YAuCd (P4/mmm)

This crystal was derived from ScAuAg (P4/mmm) by replacing Ag by Cd, then replacing Sc by Y.

Method
The geometry is from r2SCAN (VASP, 450 eV cutoff) under symmetry constraints. Values from PBEsol (VASP), the machine-learned potential PET-OMat-S and OFR2 (VASP) follow a separate relaxation.

Computing times, on virtual CPUs of a shared AMD EPYC server
Method | k-points | One run
r2SCAN (VASP) | 10×10×4 | not given
r2SCAN (GPAW) | 10×10×4 | 4.9 min on 4 CPUs
PBEsol (VASP) | 10×10×4 | not given
OFR2 (VASP) | 10×10×4 | not given
LAK (VASP) | 10×10×4 | not given
PET-OMat-S | n/a | under 1 s on 1 CPU
One run is the wall time to compute the 6-atom cell from scratch, at fixed geometry with those k-points, plus any analysis of its bands, orbitals and charges, which differs between methods.

OFR2 is an orbital-free form of r2SCAN, made for metals, which takes the density's Laplacian in place of the kinetic energy density. The density of states is a broadened average over interpolated bands, and can be 20% or more from the value at the Fermi level itself.

Structure
The crystal is tetragonal (P4/mmm). Its primitive cell in extended XYZ format, in Å:
6
Lattice="3.7265 0 0 0 3.7265 0 0 0 9.6237" pbc="T T T"
Y 0 0 0
Y 1.863 1.863 4.812
Cd 0 0 3.075
Cd 0 0 6.548
Au 1.863 1.863 1.617
Au 1.863 1.863 8.007

Properties
Formation energy (eV/atom): r2SCAN gives −0.599, PBEsol gives −0.565, PET-OMat-S gives −0.568, OFR2 gives −0.565
Volume per atom (Å³): r2SCAN gives 22.27, PBEsol gives 21.51, PET-OMat-S gives 22.81, OFR2 gives 21.64
Bulk modulus (GPa): PET-OMat-S gives 73
Density of states within 0.4 eV of E_F (states/eV per atom): r2SCAN gives 0.42, PBEsol gives 0.44, OFR2 gives 0.43

It has no band gap in r2SCAN.

Stability
At 0 K, PET-OMat-S finds no imaginary vibration in a supercell of 24 atoms.